Relaxed structures: HfNi2Sn

In HfNi2Sn, every Ni atom was replaced by Pt or Au. Each began in the structure of HfNi2Sn, and the atoms and the lattice relaxed within its symmetry.

HfNi2Sn (Fm-3m), relaxed in MS2 (GPAW):
{"group": "Fm-3m", "cell": {"a": 6.191}, "sites": [["Hf", "4b", 0, 0, 0.5], ["Ni", "8c", 0.25, 0.25, 0.25], ["Sn", "4a", 0, 0, 0]]}

HfPt2Sn (Fm-3m), unstable to distortion according to a learned potential, relaxed in PBEsol (VASP):
{"group": "Fm-3m", "cell": {"a": 6.569}, "sites": [["Hf", "4b", 0, 0, 0.5], ["Pt", "8c", 0.25, 0.25, 0.25], ["Sn", "4a", 0, 0, 0]]}

HfPt2Sn (Fm-3m), unstable to distortion according to a learned potential, relaxed in LDA (GPAW):
{"group": "Fm-3m", "cell": {"a": 6.52}, "sites": [["Hf", "4b", 0, 0, 0.5], ["Pt", "8c", 0.25, 0.25, 0.25], ["Sn", "4a", 0, 0, 0]]}

HfPt2Sn (Fm-3m), unstable to distortion according to a learned potential, relaxed in MS2 (GPAW):
{"group": "Fm-3m", "cell": {"a": 6.559}, "sites": [["Hf", "4b", 0, 0, 0.5], ["Pt", "8c", 0.25, 0.25, 0.25], ["Sn", "4a", 0, 0, 0]]}

HfAu2Sn (Fm-3m), relaxed in PBEsol (VASP):
{"group": "Fm-3m", "cell": {"a": 6.757}, "sites": [["Au", "8c", 0.25, 0.25, 0.25], ["Hf", "4b", 0, 0, 0.5], ["Sn", "4a", 0, 0, 0]]}

HfAu2Sn (Fm-3m), relaxed in LDA (GPAW):
{"group": "Fm-3m", "cell": {"a": 6.713}, "sites": [["Au", "8c", 0.25, 0.25, 0.25], ["Hf", "4b", 0, 0, 0.5], ["Sn", "4a", 0, 0, 0]]}

HfAu2Sn (Fm-3m), relaxed in MS2 (GPAW):
{"group": "Fm-3m", "cell": {"a": 6.755}, "sites": [["Au", "8c", 0.25, 0.25, 0.25], ["Hf", "4b", 0, 0, 0.5], ["Sn", "4a", 0, 0, 0]]}

HfPt2Sn (Fm-3m), held on the lattice of HfNi2Sn, relaxed in r2SCAN (VASP):
{"group": "Fm-3m", "cell": {"a": 6.221}, "sites": [["Hf", "4b", 0, 0, 0.5], ["Pt", "8c", 0.25, 0.25, 0.25], ["Sn", "4a", 0, 0, 0]]}

HfPt2Sn (Fm-3m), held on the lattice of HfNi2Sn, relaxed in PBEsol (VASP):
{"group": "Fm-3m", "cell": {"a": 6.193}, "sites": [["Hf", "4b", 0, 0, 0.5], ["Pt", "8c", 0.25, 0.25, 0.25], ["Sn", "4a", 0, 0, 0]]}

HfPt2Sn (Fm-3m), held on the lattice of HfNi2Sn, relaxed in LDA (GPAW):
{"group": "Fm-3m", "cell": {"a": 6.132}, "sites": [["Hf", "4b", 0, 0, 0.5], ["Pt", "8c", 0.25, 0.25, 0.25], ["Sn", "4a", 0, 0, 0]]}

HfPt2Sn (Fm-3m), held on the lattice of HfNi2Sn, relaxed in MS2 (GPAW):
{"group": "Fm-3m", "cell": {"a": 6.191}, "sites": [["Hf", "4b", 0, 0, 0.5], ["Pt", "8c", 0.25, 0.25, 0.25], ["Sn", "4a", 0, 0, 0]]}
